Relaxed structures: Pb5Se3Te2

Films of Pb5Se3Te2 with (010) faces were cut to different thicknesses. Each has the bulk's composition, and bare surfaces. The in-plane lattice was held at the bulk's, and all atoms relaxed.

Pb5Se3Te2 (Immm), relaxed in HSE06:
{"group": "Immm", "cell": {"a": 4.458, "b": 6.331, "c": 22.311}, "sites": [["Pb", "2a", 0, 0, 0], ["Pb", "4i", 0, 0, 0.2088], ["Pb", "4i", 0, 0, 0.4021], ["Se", "2d", 0, 0.5, 0], ["Se", "4j", 0, 0.5, 0.197], ["Te", "4j", 0, 0.5, 0.3963]]}

Pb5Se3Te2 (Immm), relaxed in PBEsol:
{"group": "Immm", "cell": {"a": 4.409, "b": 6.256, "c": 22.05}, "sites": [["Pb", "2a", 0, 0, 0], ["Pb", "4i", 0, 0, 0.2091], ["Pb", "4i", 0, 0, 0.4023], ["Se", "2d", 0, 0.5, 0], ["Se", "4j", 0, 0.5, 0.1962], ["Te", "4j", 0, 0.5, 0.3959]]}

The (010) surface of Pb5Se3Te2 (Immm), 6.3 Å film, relaxed in HSE06:
20
Lattice="22.3079 0 0 0 4.4583 0 0 0 16.1278" pbc="T T F"
Te 8.775 0 6.044
Te 13.533 0 6.044
Pb 11.154 2.229 6.213
Pb 6.453 2.229 6.537
Pb 15.855 2.229 6.537
Se 4.297 0 6.835
Se 18.011 0 6.835
Se 0 0 7.136
Pb 2.167 2.229 7.087
Pb 20.141 2.229 7.087
Pb 8.987 0 9.041
Pb 13.321 0 9.041
Se 11.154 2.229 8.992
Se 6.857 2.229 9.292
Se 15.451 2.229 9.292
Pb 4.701 0 9.591
Pb 17.607 0 9.591
Pb 0 0 9.915
Te 2.379 2.229 10.084
Te 19.929 2.229 10.084

The (010) surface of Pb5Se3Te2 (Immm), 6.3 Å film, relaxed in PBEsol:
20
Lattice="22.0488 0 0 0 4.4093 0 0 0 16.1278" pbc="T T F"
Te 8.677 0 6.048
Te 13.372 0 6.048
Pb 11.024 2.205 6.286
Pb 6.386 2.205 6.576
Pb 15.663 2.205 6.576
Se 4.247 0 6.788
Se 17.801 0 6.788
Se 0 0 7.057
Pb 2.143 2.205 7.078
Pb 19.905 2.205 7.078
Pb 8.881 0 9.05
Pb 13.168 0 9.05
Se 11.024 2.205 9.07
Se 6.777 2.205 9.34
Se 15.272 2.205 9.34
Pb 4.639 0 9.552
Pb 17.41 0 9.552
Pb 0 0 9.842
Te 2.348 2.205 10.08
Te 19.701 2.205 10.08

The (010) surface of Pb5Se3Te2 (Immm), 6.3 Å film, relaxed in r2SCAN:
20
Lattice="22.3398 0 0 0 4.4672 0 0 0 16.1278" pbc="T T F"
Te 8.785 0 6.042
Te 13.555 0 6.042
Pb 11.17 2.234 6.199
Pb 6.455 2.234 6.525
Pb 15.885 2.234 6.525
Se 4.302 0 6.843
Se 18.038 0 6.843
Se 0 0 7.142
Pb 2.168 2.234 7.083
Pb 20.172 2.234 7.083
Pb 9.002 0 9.045
Pb 13.338 0 9.045
Se 11.17 2.234 8.985
Se 6.868 2.234 9.285
Se 15.472 2.234 9.285
Pb 4.715 0 9.603
Pb 17.625 0 9.603
Pb 0 0 9.929
Te 2.385 2.234 10.086
Te 19.954 2.234 10.086

The (010) surface of Pb5Se3Te2 (Immm), 9.4 Å film, relaxed in HSE06:
30
Lattice="22.3079 0 0 0 4.4583 0 0 0 19.2556" pbc="T T F"
Te 8.821 0 6.392
Te 13.487 0 6.392
Pb 2.179 2.229 6.535
Pb 20.129 2.229 6.535
Se 0 0 6.617
Se 4.338 0 6.611
Se 17.97 0 6.611
Pb 6.49 2.229 6.681
Pb 11.154 2.229 6.684
Pb 15.818 2.229 6.681
Pb 0 0 9.628
Pb 4.568 0 9.628
Pb 8.927 0 9.628
Pb 13.38 0 9.628
Pb 17.739 0 9.628
Te 2.296 2.229 9.628
Se 6.775 2.229 9.628
Se 11.154 2.229 9.628
Se 15.533 2.229 9.628
Te 20.012 2.229 9.628
Se 0 0 12.638
Se 4.338 0 12.645
Se 17.97 0 12.645
Pb 6.49 2.229 12.574
Pb 11.154 2.229 12.572
Pb 15.818 2.229 12.574
Pb 2.179 2.229 12.721
Pb 20.129 2.229 12.721
Te 8.821 0 12.863
Te 13.487 0 12.863

The (010) surface of Pb5Se3Te2 (Immm), 9.4 Å film, relaxed in PBEsol:
30
Lattice="22.0488 0 0 0 4.4093 0 0 0 19.2556" pbc="T T F"
Te 8.713 0 6.412
Te 13.336 0 6.412
Se 0 0 6.646
Se 4.28 0 6.635
Se 17.769 0 6.635
Pb 2.148 2.205 6.554
Pb 19.9 2.205 6.554
Pb 6.405 2.205 6.709
Pb 11.024 2.205 6.712
Pb 15.644 2.205 6.709
Pb 0 0 9.628
Pb 4.539 0 9.628
Pb 8.838 0 9.628
Pb 13.211 0 9.628
Pb 17.51 0 9.628
Te 2.279 2.205 9.628
Se 6.71 2.205 9.628
Se 11.024 2.205 9.628
Se 15.339 2.205 9.628
Te 19.77 2.205 9.628
Pb 6.405 2.205 12.547
Pb 11.024 2.205 12.544
Pb 15.644 2.205 12.547
Se 0 0 12.609
Se 4.28 0 12.62
Se 17.769 0 12.62
Pb 2.148 2.205 12.702
Pb 19.9 2.205 12.702
Te 8.713 0 12.844
Te 13.336 0 12.844

The (010) surface of Pb5Se3Te2 (Immm), 9.4 Å film, relaxed in r2SCAN:
30
Lattice="22.3398 0 0 0 4.4672 0 0 0 19.2556" pbc="T T F"
Te 8.831 0 6.385
Te 13.509 0 6.385
Pb 2.181 2.234 6.526
Pb 20.159 2.234 6.526
Se 0 0 6.615
Se 4.342 0 6.608
Se 17.998 0 6.608
Pb 6.496 2.234 6.677
Pb 11.17 2.234 6.68
Pb 15.844 2.234 6.677
Pb 0 0 9.628
Pb 4.58 0 9.628
Pb 8.942 0 9.628
Pb 13.398 0 9.628
Pb 17.76 0 9.628
Te 2.301 2.234 9.628
Se 6.787 2.234 9.628
Se 11.17 2.234 9.628
Se 15.553 2.234 9.628
Te 20.039 2.234 9.628
Se 0 0 12.641
Se 4.342 0 12.648
Se 17.998 0 12.648
Pb 6.496 2.234 12.578
Pb 11.17 2.234 12.575
Pb 15.844 2.234 12.578
Pb 2.181 2.234 12.729
Pb 20.159 2.234 12.729
Te 8.831 0 12.87
Te 13.509 0 12.87

The (010) surface of Pb5Se3Te2 (Immm), 12.5 Å film, relaxed in HSE06:
40
Lattice="22.3079 0 0 0 4.4583 0 0 0 22.3834" pbc="T T F"
Te 8.797 0 6.01
Te 13.511 0 6.01
Pb 11.154 2.229 6.294
Pb 6.507 2.229 6.483
Pb 15.801 2.229 6.483
Se 4.31 0 6.703
Se 17.998 0 6.703
Pb 2.178 2.229 6.819
Pb 20.13 2.229 6.819
Se 0 0 6.896
Pb 8.97 0 9.103
Pb 13.338 0 9.103
Se 11.154 2.229 9.128
Se 6.835 2.229 9.287
Se 15.473 2.229 9.287
Pb 4.675 0 9.5
Pb 17.633 0 9.5
Pb 0 0 9.725
Te 2.35 2.229 9.843
Te 19.958 2.229 9.843
Te 8.804 0 12.54
Te 13.504 0 12.54
Pb 11.154 2.229 12.658
Pb 6.479 2.229 12.883
Pb 15.829 2.229 12.883
Se 4.319 0 13.096
Se 17.989 0 13.096
Se 0 0 13.256
Pb 2.184 2.229 13.28
Pb 20.124 2.229 13.28
Se 11.154 2.229 15.487
Pb 8.976 0 15.565
Pb 13.332 0 15.565
Se 6.844 2.229 15.681
Se 15.464 2.229 15.681
Pb 4.647 0 15.901
Pb 17.661 0 15.901
Pb 0 0 16.089
Te 2.357 2.229 16.374
Te 19.951 2.229 16.374

The (010) surface of Pb5Se3Te2 (Immm), 12.5 Å film, relaxed in PBEsol:
40
Lattice="22.0488 0 0 0 4.4093 0 0 0 22.3834" pbc="T T F"
Te 8.7 0 6.109
Te 13.349 0 6.109
Pb 11.024 2.205 6.458
Pb 6.425 2.205 6.627
Pb 15.623 2.205 6.627
Se 4.273 0 6.75
Se 17.776 0 6.75
Pb 2.15 2.205 6.837
Pb 19.898 2.205 6.837
Se 0 0 6.9
Pb 8.869 0 9.216
Pb 13.18 0 9.216
Se 11.024 2.205 9.315
Se 6.757 2.205 9.456
Se 15.291 2.205 9.456
Pb 4.613 0 9.585
Pb 17.435 0 9.585
Pb 0 0 9.755
Te 2.316 2.205 9.863
Te 19.732 2.205 9.863
Te 8.708 0 12.521
Te 13.341 0 12.521
Pb 11.024 2.205 12.629
Pb 6.411 2.205 12.798
Pb 15.638 2.205 12.798
Se 4.267 0 12.927
Se 17.782 0 12.927
Se 0 0 13.069
Pb 2.156 2.205 13.168
Pb 19.893 2.205 13.168
Pb 8.874 0 15.546
Pb 13.175 0 15.546
Se 11.024 2.205 15.484
Se 6.752 2.205 15.634
Se 15.297 2.205 15.634
Pb 4.599 0 15.756
Pb 17.45 0 15.756
Pb 0 0 15.925
Te 2.325 2.205 16.274
Te 19.724 2.205 16.274

The (010) surface of Pb5Se3Te2 (Immm), 12.5 Å film, relaxed in r2SCAN:
40
Lattice="22.3398 0 0 0 4.4672 0 0 0 22.3834" pbc="T T F"
Te 8.809 0 6.005
Te 13.53 0 6.005
Pb 11.17 2.234 6.3
Pb 6.512 2.234 6.483
Pb 15.828 2.234 6.483
Se 4.318 0 6.718
Se 18.022 0 6.718
Pb 2.179 2.234 6.815
Pb 20.161 2.234 6.815
Se 0 0 6.906
Pb 8.985 0 9.112
Pb 13.355 0 9.112
Se 11.17 2.234 9.147
Se 6.85 2.234 9.296
Se 15.49 2.234 9.296
Pb 4.689 0 9.525
Pb 17.651 0 9.525
Pb 0 0 9.75
Te 2.356 2.234 9.85
Te 19.984 2.234 9.85
Te 8.814 0 12.534
Te 13.526 0 12.534
Pb 11.17 2.234 12.634
Pb 6.481 2.234 12.858
Pb 15.859 2.234 12.858
Se 4.32 0 13.087
Se 18.02 0 13.087
Se 0 0 13.236
Pb 2.185 2.234 13.271
Pb 20.155 2.234 13.271
Se 11.17 2.234 15.477
Pb 8.991 0 15.568
Pb 13.349 0 15.568
Se 6.852 2.234 15.666
Se 15.488 2.234 15.666
Pb 4.658 0 15.901
Pb 17.682 0 15.901
Pb 0 0 16.084
Te 2.36 2.234 16.378
Te 19.979 2.234 16.378
